Relaxed structures: Pt5Se4

In Pt5Se4, a fraction x of the Se atoms was replaced by S. Every composition used one cell of 18 atoms with 8 of these sites, and the atoms and the lattice relaxed.

Pt5Se4 (P21/c), relaxed in r2SCAN:
{"group": "P2_1/c", "cell": {"a": 6.611, "b": 4.656, "c": 11.208, "beta": 101.57}, "sites": [["Pt", "2a", 0, 0, 0], ["Pt", "4e", 0.2227, 0.6614, 0.1726], ["Pt", "4e", 0.3315, 0.1681, 0.5022], ["Se", "4e", 0.0889, 0.6357, 0.8619], ["Se", "4e", 0.4863, 0.0398, 0.8557]]}

Pt5Se4 (P21/c), relaxed in PBEsol:
{"group": "P2_1/c", "cell": {"a": 6.575, "b": 4.625, "c": 11.094, "beta": 101.46}, "sites": [["Pt", "2a", 0, 0, 0], ["Pt", "4e", 0.223, 0.6627, 0.1741], ["Pt", "4e", 0.3315, 0.1672, 0.5022], ["Se", "4e", 0.0891, 0.6361, 0.8615], ["Se", "4e", 0.4854, 0.0384, 0.8556]]}

Pt5Se3S (P1), relaxed in PBEsol:
18
Lattice="6.5291 0.0047 0.0091 0.0034 4.5827 0.0081 -2.2034 0.0173 10.7553" pbc="T T T"
Se 5.678 1.629 1.487
Se 3.028 4.439 1.561
Pt 1.097 3.012 1.928
Pt 4.274 0.805 3.519
S 2.367 2.121 3.861
Se -0.251 3.986 3.888
Pt 3.218 3.782 5.329
Pt 1.058 0.793 5.392
Pt 5.406 2.304 5.398
Se 4.507 0.608 6.869
Se 1.936 2.476 6.96
Pt -0.045 3.845 7.291
Pt 3.341 1.602 8.908
Se 1.323 0.226 9.199
S -1.289 2.923 9.281
Pt -0.053 1.588 10.743
Pt -2.131 4.532 10.721
Pt 2.196 3.087 10.755

Pt5Se2S2 (Pc), relaxed in PBEsol:
{"group": "Pc", "cell": {"a": 6.479, "b": 4.544, "c": 10.862, "beta": 101.54}, "sites": [["Pt", "2a", 0.2193, 0.3916, 0.1761], ["Pt", "2a", 0.3359, 0.0707, 0.9985], ["Pt", "2a", 0.6717, 0.4114, 0.9973], ["Pt", "2a", 0.7731, 0.0716, 0.823], ["Pt", "2a", 0.9979, 0.2444, 0.5055], ["S", "2a", 0.4923, 0.2186, 0.3573], ["S", "2a", 0.9089, 0.1166, 0.1357], ["Se", "2a", 0.0867, 0.3873, 0.8608], ["Se", "2a", 0.5142, 0.2982, 0.6459]]}

Pt10SeS7 (P1), relaxed in PBEsol:
18
Lattice="6.4249 -0.0144 0.0219 -0.0102 4.4708 -0.0055 -2.1474 -0.008 10.4588" pbc="T T T"
Pt 2.158 1.453 0.012
Pt 4.299 2.994 0.034
Pt 0.012 4.461 0.019
S 5.577 1.621 1.446
S 2.955 4.28 1.509
Pt 1.06 2.929 1.881
Pt 4.298 0.715 3.343
S 2.392 2.044 3.723
S -0.251 3.85 3.762
Pt 1.023 0.72 5.184
Pt 5.333 2.224 5.235
Pt 3.214 3.715 5.205
S 4.462 0.603 6.663
Se 1.862 2.397 6.769
Pt -0.101 3.799 7.12
Pt 3.258 1.492 8.646
S 1.342 0.159 8.985
S -1.27 2.828 9.05

Pt5S4 (P21/c), relaxed in PBEsol:
{"group": "P2_1/c", "cell": {"a": 6.398, "b": 4.456, "c": 10.616, "beta": 101.6}, "sites": [["Pt", "2a", 0, 0, 0], ["Pt", "4e", 0.2239, 0.6583, 0.1799], ["Pt", "4e", 0.333, 0.173, 0.4998], ["S", "4e", 0.0887, 0.6336, 0.8634], ["S", "4e", 0.4919, 0.0407, 0.8559]]}
